Relaxed structures: SiO2

Shear strain was applied to SiO2 between [1-100] and [11-20]. The strain is the decrease of the right angle between them, in hundredths of a radian. Only the atoms relaxed in the strained cells.

SiO2 (P6222), +0.75% shear strain between [1-100] and [11-20], relaxed in PBEsol (Quantum ESPRESSO):
{"group": "P2", "cell": {"a": 5.055, "b": 5.552, "c": 5.072, "beta": 119.68}, "sites": [["O", "2e", 0.2078, 0.4998, 0.7917], ["O", "2e", 0.208, 0.8332, 0.4156], ["O", "2e", 0.4159, 0.167, 0.2084], ["Si", "1b", 0, 0.6659, 0.5], ["Si", "1c", 0.5, 0.3337, 0], ["Si", "1d", 0.5, 0.0004, 0.5]]}

SiO2 (P6222), +1.5% shear strain between [1-100] and [11-20], relaxed in PBEsol (Quantum ESPRESSO):
{"group": "P2", "cell": {"a": 5.039, "b": 5.552, "c": 5.072, "beta": 119.35}, "sites": [["O", "2e", 0.2077, 0.4997, 0.7913], ["O", "2e", 0.2081, 0.833, 0.4153], ["O", "2e", 0.4159, 0.1673, 0.2089], ["Si", "1b", 0, 0.6651, 0.5], ["Si", "1c", 0.5, 0.3342, 0], ["Si", "1d", 0.5, 0.0008, 0.5]]}

SiO2 (P6222), +2.25% shear strain between [1-100] and [11-20], relaxed in PBEsol (Quantum ESPRESSO):
{"group": "P2", "cell": {"a": 5.023, "b": 5.552, "c": 5.072, "beta": 119.03}, "sites": [["O", "2e", 0.2076, 0.4995, 0.791], ["O", "2e", 0.2082, 0.8328, 0.4149], ["O", "2e", 0.4159, 0.1677, 0.2094], ["Si", "1b", 0, 0.6642, 0.5], ["Si", "1c", 0.5, 0.3346, 0], ["Si", "1d", 0.5, 0.0012, 0.5]]}
